Relaxed structures: InGa2AlAs4

One point defect at a time was put into InGa2AlAs4: As vacancy (next to 4 Ga); In vacancy; Ga interstitial. The perfect cell has 32 atoms. Its lattice was held, and the atoms relaxed.

A neutral As vacancy (next to 4 Ga) in InGa2AlAs4 (R3m), 32-atom cell, relaxed in PBE (GPAW):
31
Lattice="4.1424 -7.1748 0 8.2847 0 0 -4.1424 -2.3916 13.5567" pbc="T T T"
Al 8.259 -7.155 0.09
Al 6.225 -3.583 0.105
Al 10.278 -3.575 0.106
Al -0.024 -0.023 0.107
As 4.115 -2.393 0.838
As 6.188 -5.978 0.871
As 10.335 -5.987 0.901
As 8.227 -2.368 1.016
Ga 3.844 -2.539 3.294
Ga 6.249 -5.982 3.366
Ga 2.04 -5.912 3.424
Ga 8.059 -2.275 3.633
As 4.162 -4.813 4.233
As 8.265 -4.757 4.231
As 2.019 -1.174 4.238
Ga 6.411 -1.218 6.242
Ga 6.321 -8.346 6.74
Ga 8.296 -4.852 6.728
Ga 4.199 -4.767 6.75
As 8.47 -7.257 7.42
As 4.205 -7.181 7.444
As 6.272 -3.534 7.434
As 2.091 -3.593 7.491
In 0.039 -7.192 10.115
In 4.144 -7.184 10.121
In -2.058 -3.577 10.119
In 2.092 -3.591 10.149
As 6.225 -5.986 11.147
As 2.087 -5.981 11.185
As 0.013 -2.395 11.174
As 4.158 -2.397 11.186

A neutral In vacancy in InGa2AlAs4 (R3m), 32-atom cell, relaxed in PBE (GPAW):
{"group": "R3m", "cell": {"a": 8.285, "c": 40.67}, "sites": [["Al", "3a", 0, 0, 0.4974], ["Al", "9b", 0.1684, 0.3368, 0.8334], ["As", "3a", 0, 0, 0.0631], ["As", "3a", 0, 0, 0.3128], ["As", "3a", 0, 0, 0.5584], ["As", "3a", 0, 0, 0.8141], ["As", "9b", 0.0001, 0.5, 0.0634], ["As", "9b", 0.0005, 0.5003, 0.3146], ["As", "9b", 0.0012, 0.5006, 0.812], ["As", "9b", 0.1927, 0.3855, 0.8945], ["Ga", "3a", 0, 0, 0.0013], ["Ga", "3a", 0, 0, 0.7512], ["Ga", "9b", 0.0006, 0.5003, 0.75], ["Ga", "9b", 0.0048, 0.5024, 0.0008], ["In", "9b", 0.1725, 0.345, 0.5816]]}

A neutral Ga interstitial in InGa2AlAs4 (R3m), 32-atom cell, relaxed in PBE (GPAW):
{"group": "R3m", "cell": {"a": 8.285, "c": 40.67}, "sites": [["Al", "3a", 0, 0, 0.996], ["Al", "9b", 0.1668, 0.3336, 0.3298], ["As", "3a", 0, 0, 0.0572], ["As", "3a", 0, 0, 0.3117], ["As", "3a", 0, 0, 0.5666], ["As", "3a", 0, 0, 0.8159], ["As", "9b", 0.1668, 0.3337, 0.6449], ["As", "9b", 0.167, 0.3341, 0.8975], ["As", "9b", 0.17, 0.34, 0.3903], ["As", "9b", 0.1718, 0.3435, 0.1495], ["Ga", "3a", 0, 0, 0.1255], ["Ga", "3a", 0, 0, 0.2501], ["Ga", "3a", 0, 0, 0.5064], ["Ga", "9b", 0.006, 0.503, 0.5032], ["Ga", "9b", 0.1681, 0.3362, 0.5835], ["In", "3a", 0, 0, 0.7512], ["In", "9b", 0.1727, 0.3454, 0.082]]}
